Relaxed structures: Ge4SSe3

In Ge4SSe3, one Ge atom in 16 (site 4 of 4) was replaced by Ga, Ag or Sb. All runs used one cell of 32 atoms, in which the atoms and the lattice relaxed.

Ge4SSe3 (P21), relaxed in r2SCAN+rVV10:
{"group": "P2_1", "cell": {"a": 7.495, "b": 4.528, "c": 11.488, "beta": 108.98}, "sites": [["Ge", "2a", 0.0611, 0.3843, 0.3725], ["Ge", "2a", 0.1968, 0.6287, 0.1258], ["Ge", "2a", 0.3221, 0.1176, 0.8773], ["Ge", "2a", 0.438, 0.8854, 0.6268], ["S", "2a", 0.4242, 0.977, 0.0938], ["Se", "2a", 0.0759, 0.4906, 0.8983], ["Se", "2a", 0.1769, 0.5077, 0.6029], ["Se", "2a", 0.3238, 0.0087, 0.3961]]}

Ge4SSe3 (P21), relaxed in rVV10:
{"group": "P2_1", "cell": {"a": 7.759, "b": 4.512, "c": 11.762, "beta": 109.24}, "sites": [["Ge", "2a", 0.0725, 0.8642, 0.8756], ["Ge", "2a", 0.1886, 0.1227, 0.6271], ["Ge", "2a", 0.3118, 0.6219, 0.3733], ["Ge", "2a", 0.4443, 0.3755, 0.1216], ["S", "2a", 0.3293, 0.5061, 0.9039], ["Se", "2a", 0.0721, 0.0081, 0.3949], ["Se", "2a", 0.1788, 0.9928, 0.1047], ["Se", "2a", 0.4273, 0.5088, 0.6055]]}

Ga substituting for Ge (site 4 of 4) in Ge4SSe3 (P21), 1 in 16, relaxed in r2SCAN+rVV10:
32
Lattice="-7.4399 4.56 -0.0158 -7.441 -4.5619 0.0395 3.7031 -0.069 10.7595" pbc="T T T"
S -12.065 -0.148 0.95
S -4.644 -0.121 1.031
Se -8.389 -0.081 1.051
Se -0.94 -0.054 1.095
Ge -6.445 2.857 1.338
Ge -10.295 -1.763 1.355
Ge -6.444 -1.711 1.384
Ge -2.849 -1.741 1.363
Ge -8.365 1.72 3.99
Ge -4.665 1.715 3.982
Ge -8.385 -2.804 4.071
Ge -4.654 -2.798 4.069
Se -10.239 0.025 4.278
Se -2.799 0.021 4.3
Se 0.93 0.05 4.264
Se -6.517 0.05 4.37
Se -8.357 2.306 6.487
Se -4.658 2.33 6.475
Se -8.396 -2.268 6.568
Se -4.637 -2.278 6.573
Ge -2.795 -0.572 6.805
Ge -10.227 -0.548 6.78
Ge 0.926 -0.528 6.763
Ga -6.514 -0.591 6.906
Ge -4.791 0.51 9.327
Ge -4.727 -4.072 9.415
Ge -0.909 0.44 9.428
Ge -8.288 0.479 9.35
Se -2.824 2.135 9.633
Se -2.786 -2.414 9.668
S -6.546 2.11 9.739
S -6.553 -2.513 9.779

Ga substituting for Ge (site 4 of 4) in Ge4SSe3 (P21), 1 in 16, relaxed in rVV10:
32
Lattice="-7.7462 4.4606 -0.0066 -7.7509 -4.4683 0.027 3.8595 -0.038 11.1784" pbc="T T T"
S -12.583 -0.011 1.086
S -4.827 -0.001 1.073
Se -8.745 0.044 1.165
Se -0.979 0.066 1.187
Ge -10.733 -1.685 1.374
Ge -2.972 -1.667 1.357
Ge -6.708 -1.623 1.389
Ge -6.71 2.84 1.367
Ge -4.831 1.654 4.147
Ge -8.726 1.657 4.165
Ge -8.718 -2.768 4.286
Ge -4.856 -2.764 4.277
Se -6.775 -0.071 4.28
Se -10.679 -0.085 4.42
Se -2.887 -0.089 4.417
Se 0.969 -0.058 4.47
Se -8.674 2.071 6.783
Se -4.862 2.094 6.761
Se -8.732 -2.276 6.861
Se -4.832 -2.273 6.855
Ga -6.787 -0.5 6.889
Ge -10.688 -0.58 7.005
Ge -2.869 -0.594 7.008
Ge 0.972 -0.616 7.05
Ge -4.939 -3.9 9.836
Ge -8.665 0.5 9.836
Ge -4.96 0.545 9.79
Ge -0.925 0.518 9.83
Se -2.911 -2.222 10.006
Se -2.932 2.236 10.001
S -6.823 -2.287 10.137
S -6.818 2.186 10.108

Ag substituting for Ge (site 4 of 4) in Ge4SSe3 (P21), 1 in 16, relaxed in r2SCAN+rVV10:
32
Lattice="-7.4574 4.506 -0.1647 -7.4516 -4.4969 -0.1439 3.9504 -0.0276 10.9576" pbc="T T T"
S -11.978 -0.133 0.654
Se -8.284 -0.109 0.885
S -4.587 -0.125 0.947
Ge -10.224 -1.769 1.126
Se -0.842 -0.037 1.08
Ge -6.361 -1.763 1.214
Ge -6.378 2.818 1.204
Ge -2.769 -1.705 1.356
Ge -8.304 1.714 3.818
Ge -8.367 -2.71 3.937
Ge -4.681 1.693 3.929
Ge -4.582 -2.641 4.131
Se -10.224 0.06 4.069
Se -2.792 0.014 4.187
Se -6.526 0.058 4.328
Se 0.999 0.105 4.265
Se -8.36 2.369 6.311
Se -8.499 -2.346 6.397
Se -4.728 2.304 6.43
Se -4.64 -2.185 6.598
Ge -10.246 -0.561 6.562
Ge -2.81 -0.488 6.691
Ge 0.93 -0.434 6.724
Ag -6.731 -0.419 7.038
Ge -7.859 0.552 9.319
Ge -4.371 -4.03 9.385
Ge -4.387 0.551 9.38
Ge -0.527 0.433 9.547
Se -2.393 -2.395 9.662
Se -2.444 2.164 9.696
S -6.198 -2.465 9.757
S -6.169 2.178 9.78

Ag substituting for Ge (site 4 of 4) in Ge4SSe3 (P21), 1 in 16, relaxed in rVV10 (doubtful: this method may have relaxed the cell to another structure than the given one):
32
Lattice="-7.7617 4.4308 -0.0154 -7.7638 -4.4342 0.0168 3.8802 -0.037 11.2319" pbc="T T T"
S -12.605 0.011 1.073
S -4.833 0.032 1.069
Se -8.746 0.073 1.165
Se -0.975 0.091 1.188
Ge -6.726 2.824 1.337
Ge -10.743 -1.664 1.353
Ge -6.708 -1.599 1.386
Ge -2.976 -1.637 1.356
Ge -8.723 1.643 4.188
Ge -4.86 1.637 4.172
Ge -4.821 -2.747 4.347
Ge -8.767 -2.746 4.359
Se -10.662 -0.115 4.399
Se -2.923 -0.116 4.405
Se 0.973 -0.065 4.389
Se -6.788 -0.035 4.37
Se -8.657 2.088 6.777
Se -4.922 2.099 6.763
Se -8.811 -2.355 6.899
Se -4.782 -2.352 6.89
Ge 0.97 -0.538 6.949
Ge -10.701 -0.608 7.014
Ag -6.798 -0.569 7.048
Ge -2.886 -0.617 7.027
Ge -4.945 0.556 9.845
Ge -4.928 -3.861 9.872
Ge -8.658 0.518 9.884
Ge -0.899 0.521 9.868
Se -2.895 -2.182 10.044
Se -2.916 2.241 10.017
S -6.81 2.202 10.148
S -6.811 -2.238 10.163

Sb substituting for Ge (site 4 of 4) in Ge4SSe3 (P21), 1 in 16, relaxed in r2SCAN+rVV10:
32
Lattice="-7.4561 4.5587 -0.016 -7.4444 -4.5386 -0.0002 3.7369 -0.0244 10.9311" pbc="T T T"
S -12.086 -0.106 1.035
S -4.642 -0.108 1.027
Se -8.391 -0.051 1.122
Se -0.942 -0.046 1.122
Ge -10.307 -1.751 1.327
Ge -2.858 -1.739 1.347
Ge -6.448 -1.706 1.355
Ge -6.462 2.846 1.358
Ge -8.367 -2.812 4.032
Ge -4.645 -2.807 4.047
Ge -8.402 1.798 4.041
Ge -4.623 1.797 4.05
Se -10.239 0.043 4.328
Se -2.8 0.03 4.338
Se 0.942 0.014 4.312
Se -6.512 0.077 4.278
Se -8.408 -2.275 6.579
Se -4.609 -2.294 6.605
Se -8.365 2.328 6.559
Se -4.669 2.333 6.572
Ge -10.25 -0.475 6.843
Ge 0.938 -0.478 6.836
Ge -2.771 -0.499 6.857
Sb -6.506 -0.433 6.928
Ge -4.708 -4.009 9.565
Ge -8.321 0.515 9.617
Ge -0.865 0.484 9.591
Ge -4.703 0.56 9.591
Se -2.769 -2.339 9.801
Se -2.77 2.207 9.799
S -6.522 -2.415 9.891
S -6.527 2.145 9.901

Sb substituting for Ge (site 4 of 4) in Ge4SSe3 (P21), 1 in 16, relaxed in rVV10:
32
Lattice="-7.7184 4.5379 -0.0184 -7.7179 -4.537 -0.019 3.8865 0.0005 11.1678" pbc="T T T"
S -12.521 -0.024 1.072
S -4.81 -0.025 1.071
Se -8.692 0.033 1.166
Se -0.975 0.041 1.176
Ge -10.679 -1.705 1.331
Ge -6.679 -1.659 1.364
Ge -2.963 -1.696 1.357
Ge -6.682 2.882 1.381
Ge -8.665 -2.853 4.075
Ge -4.813 -2.855 4.085
Ge -8.697 1.743 4.112
Ge -4.783 1.74 4.115
Se 0.981 -0.06 4.402
Se -10.603 -0.048 4.391
Se -6.742 -0.017 4.358
Se -2.886 -0.049 4.406
Se -8.707 -2.358 6.715
Se -4.768 -2.358 6.728
Se -8.659 2.229 6.71
Se -4.821 2.233 6.715
Ge -10.621 -0.532 6.989
Ge -2.858 -0.535 7.008
Ge 0.978 -0.531 7.003
Sb -6.739 -0.517 7.07
Ge -4.866 -3.933 9.764
Ge -8.599 0.578 9.821
Ge -4.854 0.631 9.793
Ge -0.877 0.55 9.809
Se -2.859 -2.223 9.974
Se -2.849 2.316 9.985
S -6.744 -2.304 10.062
S -6.743 2.251 10.079
